Relaxed structures: KNaTa2O6

Biaxial strain was applied to KNaTa2O6 in the (100) plane. Positive strain is tensile. The atoms and the rest of the lattice relaxed, so that the only stress is the imposed one.

KNaTa2O6 (Amm2), -1.5% biaxial strain in the (100) plane, relaxed in PBEsol (VASP) (doubtful):
{"group": "Amm2", "cell": {"a": 7.977, "b": 5.53, "c": 5.53}, "sites": [["K", "2b", 0.5, 0, 0.4785], ["Na", "2a", 0, 0, 0.4788], ["O", "2a", 0, 0, 0.9783], ["O", "2b", 0.5, 0, 0.9784], ["O", "8f", 0.2451, 0.2499, 0.7283], ["Ta", "4c", 0.2478, 0, 0.9785]]}

KNaTa2O6 (Amm2), +1.5% biaxial strain in the (100) plane, relaxed in PBEsol (VASP) (doubtful):
{"group": "Amm2", "cell": {"a": 7.883, "b": 5.698, "c": 5.698}, "sites": [["K", "2b", 0.5, 0, 0.4825], ["Na", "2a", 0, 0, 0.5084], ["O", "2a", 0, 0, 0.9611], ["O", "2b", 0.5, 0, 0.9686], ["O", "8f", 0.2454, 0.2495, 0.2207], ["Ta", "4c", 0.2479, 0, 0.9903]]}

KNaTa2O6 (Amm2), +3% biaxial strain in the (100) plane, relaxed in PBEsol (VASP):
{"group": "Amm2", "cell": {"a": 7.82, "b": 5.783, "c": 5.783}, "sites": [["K", "2b", 0.5, 0, 0.4861], ["Na", "2a", 0, 0, 0.5195], ["O", "2a", 0, 0, 0.9516], ["O", "2b", 0.5, 0, 0.962], ["O", "8f", 0.2454, 0.2465, 0.2175], ["Ta", "4c", 0.2478, 0, 0.9975]]}

KNaTa2O6 (Amm2), +3% biaxial strain in the (100) plane, other dimensions held, relaxed in PBEsol (VASP):
{"group": "Amm2", "cell": {"a": 7.937, "b": 5.783, "c": 5.783}, "sites": [["K", "2b", 0.5, 0, 0.4851], ["Na", "2a", 0, 0, 0.5201], ["O", "2a", 0, 0, 0.9565], ["O", "2b", 0.5, 0, 0.9658], ["O", "8f", 0.2456, 0.2472, 0.2163], ["Ta", "4c", 0.2478, 0, 0.9957]]}
